Relaxed structures: W7Mo

In W7Mo, every W atom was replaced by Al or Nb. Each began in the structure of W7Mo, and the atoms and the lattice relaxed within its symmetry.

Nb7Mo (Pm-3), held on the lattice of W7Mo, relaxed in PBEsol (GPAW):
{"group": "Pm-3", "cell": {"a": 5.027}, "sites": [["Mo", "1b", 0.5, 0.5, 0.5], ["Nb", "1a", 0, 0, 0], ["Nb", "6f", 0, 0.5, 0.2534]]}
